Relaxed structures: SrEuAl8

In SrEuAl8, every Sr atom was replaced by Ca, Ba or La. Each began in the structure of SrEuAl8, and the atoms and the lattice relaxed within its symmetry.

CaEuAl8 (Cmmm), held on the lattice of SrEuAl8, spin-polarized, relaxed in PBE (VASP):
{"group": "Cmmm", "cell": {"a": 6.224, "b": 11.234, "c": 6.223}, "sites": [["Al", "4i", 0, 0.3857, 0], ["Al", "4j", 0, 0.114, 0.5], ["Al", "8m", 0.25, 0.25, 0.2509], ["Ca", "2a", 0, 0, 0], ["Eu", "2c", 0, 0.5, 0.5]]}
